Relaxed structures: CsInO2

Hydrostatic pressure was applied to CsInO2. The atoms and the lattice relaxed at each pressure.

CsInO2 (P63/mmc), relaxed in LDA (GPAW):
{"group": "P6_3/mmc", "cell": {"a": 3.373, "c": 13.057}, "sites": [["Cs", "2c", "1/3", "2/3", 0.25], ["In", "2a", 0, 0, 0], ["O", "4f", "1/3", "2/3", 0.5826]]}

CsInO2 (P63/mmc), relaxed in PBE (SIESTA):
{"group": "P6_3/mmc", "cell": {"a": 3.485, "c": 13.429}, "sites": [["Cs", "2c", "1/3", "2/3", 0.25], ["In", "2a", 0, 0, 0], ["O", "4f", "1/3", "2/3", 0.5834]]}

CsInO2 (P63/mmc), at 4 GPa, relaxed in PBEsol (VASP):
{"group": "P6_3/mmc", "cell": {"a": 3.376, "c": 13.021}, "sites": [["Cs", "2c", "1/3", "2/3", 0.25], ["In", "2a", 0, 0, 0], ["O", "4f", "1/3", "2/3", 0.584]]}

CsInO2 (P63/mmc), at 4 GPa, relaxed in LDA (GPAW):
{"group": "P6_3/mmc", "cell": {"a": 3.338, "c": 12.874}, "sites": [["Cs", "2c", "1/3", "2/3", 0.25], ["In", "2a", 0, 0, 0], ["O", "4f", "1/3", "2/3", 0.5836]]}

CsInO2 (P63/mmc), at 4 GPa, relaxed in PBE (SIESTA):
{"group": "P6_3/mmc", "cell": {"a": 3.437, "c": 13.192}, "sites": [["Cs", "2c", "1/3", "2/3", 0.25], ["In", "2a", 0, 0, 0], ["O", "4f", "1/3", "2/3", 0.5846]]}

CsInO2 (P63/mmc), at 8 GPa, relaxed in PBEsol (VASP):
{"group": "P6_3/mmc", "cell": {"a": 3.343, "c": 12.851}, "sites": [["Cs", "2c", "1/3", "2/3", 0.25], ["In", "2a", 0, 0, 0], ["O", "4f", "1/3", "2/3", 0.5849]]}

CsInO2 (P63/mmc), at 8 GPa, relaxed in LDA (GPAW):
{"group": "P6_3/mmc", "cell": {"a": 3.308, "c": 12.718}, "sites": [["Cs", "2c", "1/3", "2/3", 0.25], ["In", "2a", 0, 0, 0], ["O", "4f", "1/3", "2/3", 0.5844]]}

CsInO2 (P63/mmc), at 8 GPa, relaxed in PBE (SIESTA):
{"group": "P6_3/mmc", "cell": {"a": 3.398, "c": 13.003}, "sites": [["Cs", "2c", "1/3", "2/3", 0.25], ["In", "2a", 0, 0, 0], ["O", "4f", "1/3", "2/3", 0.5855]]}

CsInO2 (P63/mmc), at 16 GPa, relaxed in PBEsol (VASP):
{"group": "P6_3/mmc", "cell": {"a": 3.289, "c": 12.581}, "sites": [["Cs", "2c", "1/3", "2/3", 0.25], ["In", "2a", 0, 0, 0], ["O", "4f", "1/3", "2/3", 0.5862]]}

CsInO2 (P63/mmc), at 16 GPa, relaxed in LDA (GPAW):
{"group": "P6_3/mmc", "cell": {"a": 3.258, "c": 12.47}, "sites": [["Cs", "2c", "1/3", "2/3", 0.25], ["In", "2a", 0, 0, 0], ["O", "4f", "1/3", "2/3", 0.5857]]}

CsInO2 (P63/mmc), at 16 GPa, relaxed in PBE (SIESTA):
{"group": "P6_3/mmc", "cell": {"a": 3.336, "c": 12.704}, "sites": [["Cs", "2c", "1/3", "2/3", 0.25], ["In", "2a", 0, 0, 0], ["O", "4f", "1/3", "2/3", 0.5869]]}
